Relaxed structures: Mo4InGeC2

Films of Mo4InGeC2 with (11-20) faces were cut to different thicknesses. Each has the bulk's composition, and bare surfaces. Indices refer to the conventional cell of the ordered crystal (P-6m2). The in-plane lattice was held at the bulk's, and all atoms relaxed.

Mo4InGeC2 (P-6m2), relaxed in PBEsol:
{"group": "P-6m2", "cell": {"a": 3.107, "c": 13.103}, "sites": [["C", "2h", "1/3", "2/3", 0.2623], ["Ge", "1b", 0, 0, 0.5], ["In", "1e", "2/3", "1/3", 0], ["Mo", "2g", 0, 0, 0.1799], ["Mo", "2i", "2/3", "1/3", 0.3499]]}

The (11-20) surface of Mo4InGeC2 (P-6m2), 4.7 Å film, relaxed in r2SCAN:
24
Lattice="13.0988 0 0 0 5.437 0 0 0 16.1074" pbc="T T F"
Ge 6.549 1.204 6.359
In 0 2.438 6.483
C 3.5 4.558 6.507
C 9.599 4.558 6.507
Mo 4.589 2.879 6.621
Mo 8.51 2.879 6.621
Mo 2.365 0.764 6.843
Mo 10.734 0.764 6.843
Mo 4.783 0 8.054
Mo 8.315 0 8.054
C 3.627 1.876 8.054
C 9.472 1.876 8.054
Ge 6.549 3.545 8.054
Mo 2.368 3.643 8.054
Mo 10.731 3.643 8.054
In 0 5.137 8.054
Mo 2.365 0.764 9.265
Mo 10.734 0.764 9.265
Mo 4.589 2.879 9.487
Mo 8.51 2.879 9.487
In 0 2.438 9.625
C 3.5 4.558 9.601
C 9.599 4.558 9.601
Ge 6.549 1.204 9.748

The (11-20) surface of Mo4InGeC2 (P-6m2), 4.7 Å film, relaxed in PBEsol:
24
Lattice="13.1035 0 0 0 5.3821 0 0 0 16.1074" pbc="T T F"
Ge 6.552 1.169 6.415
In 0 2.438 6.49
C 3.484 4.508 6.512
C 9.619 4.508 6.512
Mo 4.588 2.843 6.639
Mo 8.516 2.843 6.639
Mo 2.347 0.761 6.836
Mo 10.756 0.761 6.836
Mo 4.752 0.002 8.054
Mo 8.351 0.002 8.054
C 3.595 1.85 8.054
C 9.508 1.85 8.054
Ge 6.552 3.533 8.054
Mo 2.358 3.602 8.054
Mo 10.745 3.602 8.054
In 0 5.1 8.054
Mo 2.347 0.761 9.272
Mo 10.756 0.761 9.272
Mo 4.588 2.843 9.468
Mo 8.516 2.843 9.468
In 0 2.438 9.617
C 3.484 4.508 9.595
C 9.619 4.508 9.595
Ge 6.552 1.169 9.693

The (11-20) surface of Mo4InGeC2 (P-6m2), 6.2 Å film, relaxed in r2SCAN:
32
Lattice="13.0988 0 0 0 5.437 0 0 0 17.6611" pbc="T T F"
Ge 6.549 1.226 6.324
C 3.509 4.562 6.497
C 9.59 4.562 6.497
In 0 2.477 6.569
Mo 4.523 2.823 6.588
Mo 8.576 2.823 6.588
Mo 2.412 0.759 6.787
Mo 10.687 0.759 6.787
Ge 6.549 3.593 7.896
In 0 5.216 7.899
C 3.565 1.855 8.039
C 9.534 1.855 8.039
Mo 2.382 3.687 8.116
Mo 10.717 3.687 8.116
Mo 4.765 5.432 8.083
Mo 8.333 5.432 8.083
Mo 2.382 0.968 9.545
Mo 10.717 0.968 9.545
Mo 4.765 2.714 9.578
Mo 8.333 2.714 9.578
C 3.565 4.573 9.623
C 9.534 4.573 9.623
Ge 6.549 0.874 9.765
In 0 2.498 9.763
Mo 2.412 3.477 10.874
Mo 10.687 3.477 10.874
Mo 4.523 0.104 11.073
Mo 8.576 0.104 11.073
In 0 5.195 11.092
C 3.509 1.843 11.164
C 9.59 1.843 11.164
Ge 6.549 3.944 11.337

The (11-20) surface of Mo4InGeC2 (P-6m2), 6.2 Å film, relaxed in PBEsol:
32
Lattice="13.1035 0 0 0 5.3821 0 0 0 17.6611" pbc="T T F"
Ge 6.552 1.173 6.411
C 3.493 4.506 6.513
C 9.61 4.506 6.513
In 0 2.491 6.552
Mo 4.539 2.793 6.628
Mo 8.564 2.793 6.628
Mo 2.381 0.75 6.773
Mo 10.723 0.75 6.773
Ge 6.552 3.583 7.928
In 0 5.208 7.948
C 3.519 1.821 8.043
C 9.585 1.821 8.043
Mo 4.724 0.007 8.091
Mo 8.379 0.007 8.091
Mo 2.359 3.63 8.101
Mo 10.745 3.63 8.101
Mo 2.359 0.939 9.56
Mo 10.745 0.939 9.56
Mo 4.724 2.698 9.57
Mo 8.379 2.698 9.57
C 3.519 4.512 9.618
C 9.585 4.512 9.618
Ge 6.552 0.892 9.733
In 0 2.517 9.713
Mo 2.381 3.441 10.888
Mo 10.723 3.441 10.888
Mo 4.539 0.102 11.033
Mo 8.564 0.102 11.033
C 3.493 1.815 11.148
C 9.61 1.815 11.148
In 0 5.182 11.109
Ge 6.552 3.864 11.25

The (11-20) surface of Mo4InGeC2 (P-6m2), 7.8 Å film, relaxed in r2SCAN:
40
Lattice="13.0988 0 0 0 5.437 0 0 0 19.2148" pbc="T T F"
Ge 6.549 1.254 6.315
In 0 2.515 6.474
C 3.448 4.545 6.458
C 9.651 4.545 6.458
Mo 4.497 2.825 6.615
Mo 8.602 2.825 6.615
Mo 2.394 0.763 6.756
Mo 10.705 0.763 6.756
Ge 6.549 3.582 7.881
In 0 5.27 7.946
C 3.504 1.83 8.063
C 9.595 1.83 8.063
Mo 2.38 3.69 8.126
Mo 10.719 3.69 8.126
Mo 4.698 5.4 8.056
Mo 8.401 5.4 8.056
Mo 2.371 0.915 9.607
Ge 6.549 0.911 9.607
Mo 10.728 0.915 9.607
In 0 2.641 9.607
Mo 4.723 2.73 9.607
Mo 8.376 2.73 9.607
C 3.541 4.565 9.607
C 9.558 4.565 9.607
Mo 2.38 3.69 11.089
Mo 10.719 3.69 11.089
C 3.504 1.83 11.152
C 9.595 1.83 11.152
Mo 4.698 5.4 11.159
Mo 8.401 5.4 11.159
Ge 6.549 3.582 11.333
In 0 5.27 11.269
Mo 2.394 0.763 12.458
Mo 10.705 0.763 12.458
Mo 4.497 2.825 12.6
Mo 8.602 2.825 12.6
In 0 2.515 12.741
C 3.448 4.545 12.757
C 9.651 4.545 12.757
Ge 6.549 1.254 12.9

The (11-20) surface of Mo4InGeC2 (P-6m2), 7.8 Å film, relaxed in PBEsol:
40
Lattice="13.1035 0 0 0 5.3821 0 0 0 19.2148" pbc="T T F"
Ge 6.552 1.189 6.413
In 0 2.501 6.479
C 3.445 4.494 6.488
C 9.659 4.494 6.488
Mo 4.519 2.796 6.664
Mo 8.584 2.796 6.664
Mo 2.375 0.761 6.767
Mo 10.729 0.761 6.767
Ge 6.552 3.585 7.926
In 0 5.228 7.949
C 3.482 1.811 8.08
C 9.622 1.811 8.08
Mo 2.356 3.641 8.123
Mo 10.747 3.641 8.123
Mo 4.666 5.356 8.08
Mo 8.438 5.356 8.08
Mo 2.342 0.895 9.607
Ge 6.552 0.91 9.607
Mo 10.761 0.895 9.607
In 0 2.621 9.607
Mo 4.686 2.712 9.607
Mo 8.417 2.712 9.607
C 3.496 4.508 9.607
C 9.607 4.508 9.607
C 3.482 1.811 11.135
C 9.622 1.811 11.135
Mo 2.356 3.641 11.092
Mo 10.747 3.641 11.092
Mo 4.666 5.356 11.135
Mo 8.438 5.356 11.135
Ge 6.552 3.585 11.289
In 0 5.228 11.265
Mo 2.375 0.761 12.448
Mo 10.729 0.761 12.448
Mo 4.519 2.796 12.551
Mo 8.584 2.796 12.551
In 0 2.501 12.736
C 3.445 4.494 12.727
C 9.659 4.494 12.727
Ge 6.552 1.189 12.802
